Relaxed structures: SnSe2

In SnSe2, one Sn atom in 9 was replaced by Be or B. All runs used one cell of 27 atoms, in which the atoms and the lattice relaxed.

Be substituting for Sn in SnSe2 (P-3m1), 1 in 9, relaxed in r2SCAN+D3(BJ):
{"group": "R-3m", "cell": {"a": 11.468, "c": 17.594}, "sites": [["Be", "3a", 0, 0, 0], ["Se", "18h", 0.1041, 0.2082, 0.9159], ["Se", "18h", 0.1094, 0.5547, 0.9108], ["Se", "18h", 0.1103, 0.2207, 0.5787], ["Sn", "6c", 0, 0, 0.331], ["Sn", "18f", 0, 0.329, 0]]}

Be substituting for Sn in SnSe2 (P-3m1), 1 in 9, relaxed in rVV10:
{"group": "R-3m", "cell": {"a": 11.821, "c": 17.152}, "sites": [["Be", "3a", 0, 0, 0], ["Se", "18h", 0.1023, 0.2046, 0.9122], ["Se", "18h", 0.1088, 0.5544, 0.906], ["Se", "18h", 0.11, 0.2201, 0.5749], ["Sn", "6c", 0, 0, 0.3296], ["Sn", "18f", 0, 0.3276, 0]]}

Be substituting for Sn in SnSe2 (P-3m1), 1 in 9, relaxed in r2SCAN+rVV10:
{"group": "R-3m", "cell": {"a": 11.475, "c": 17.608}, "sites": [["Be", "3a", 0, 0, 0], ["Se", "18h", 0.1042, 0.2083, 0.9157], ["Se", "18h", 0.1094, 0.5547, 0.9107], ["Se", "18h", 0.1103, 0.2206, 0.5787], ["Sn", "6c", 0, 0, 0.331], ["Sn", "18f", 0, 0.329, 0]]}

B substituting for Sn in SnSe2 (P-3m1), 1 in 9, relaxed in r2SCAN+D3(BJ):
27
Lattice="0.0352 6.519 6.3423 -5.6632 3.229 -6.3423 -5.7723 -3.3327 6.3944" pbc="T T T"
B -5.698 3.222 -5.505
Se -1.987 1.103 -1.798
Se -5.677 7.495 -1.798
Se -5.572 1.13 -1.616
Se -7.447 4.377 -1.616
Se -3.7 4.375 -1.587
Sn -3.813 0.009 0.033
Sn -7.638 0.173 0.017
Sn -9.309 3.066 0.017
Sn -5.606 3.275 0.033
Sn -7.538 6.46 0.033
Se -3.666 2.207 1.577
Se -5.561 5.489 1.577
Se -7.334 2.277 1.812
Se -5.686 1.024 4.783
Se -7.596 4.331 4.783
Se -3.747 4.348 4.789
Sn -5.675 3.235 6.331
Sn -7.546 -0.032 6.384
Sn -9.44 3.248 6.384
Se -5.75 -1.416 7.924
Se -3.781 2.12 7.919
Se -5.693 5.433 7.919
Se -9.74 5.496 7.924
Se -1.683 5.54 7.853
Se -7.548 2.154 7.975
Se -5.619 3.267 11.475

B substituting for Sn in SnSe2 (P-3m1), 1 in 9, relaxed in rVV10:
27
Lattice="-0.029 6.7462 6.1032 -5.8278 3.3982 -6.1032 -5.9299 -3.4236 6.1867" pbc="T T T"
B -5.858 3.394 -5.274
Se -2.048 1.214 -1.855
Se -5.842 7.784 -1.855
Se -3.875 4.539 -1.665
Se -5.81 1.174 -1.607
Se -7.757 4.546 -1.607
Sn -3.861 0.056 0.028
Sn -5.802 3.427 0.049
Sn -7.75 6.793 0.028
Sn -7.695 0.047 0.149
Sn -9.675 3.477 0.149
Se -3.818 2.316 1.644
Se -5.772 5.7 1.644
Se -7.719 2.32 1.805
Se -5.847 1.113 4.494
Se -7.828 4.545 4.494
Se -3.874 4.54 4.502
Sn -7.825 0.017 6.143
Sn -9.766 3.38 6.143
Sn -5.857 3.395 6.085
Se -5.924 -1.462 7.697
Se -10.096 5.765 7.697
Se -1.735 5.775 7.672
Se -7.795 2.276 7.762
Se -3.906 2.33 7.801
Se -5.804 5.617 7.801
Se -5.87 3.387 11.015

B substituting for Sn in SnSe2 (P-3m1), 1 in 9, relaxed in r2SCAN+rVV10:
27
Lattice="0.0341 6.5222 6.3435 -5.6654 3.2316 -6.3435 -5.7726 -3.3328 6.3951" pbc="T T T"
B -5.699 3.225 -5.505
Se -1.988 1.103 -1.798
Se -5.681 7.5 -1.798
Se -5.572 1.132 -1.619
Se -7.448 4.382 -1.619
Se -3.702 4.378 -1.589
Sn -3.813 0.01 0.034
Sn -7.639 0.171 0.014
Sn -9.314 3.072 0.014
Sn -5.608 3.278 0.032
Sn -7.54 6.466 0.034
Se -3.669 2.209 1.58
Se -5.564 5.491 1.58
Se -7.339 2.278 1.81
Se -5.689 1.027 4.78
Se -7.598 4.333 4.78
Se -3.749 4.351 4.788
Sn -5.677 3.238 6.331
Sn -7.549 -0.03 6.385
Sn -9.443 3.251 6.385
Se -5.749 -1.413 7.927
Se -3.783 2.122 7.921
Se -5.696 5.436 7.921
Se -9.741 5.501 7.927
Se -1.684 5.543 7.857
Se -7.549 2.157 7.979
Se -5.617 3.272 11.478
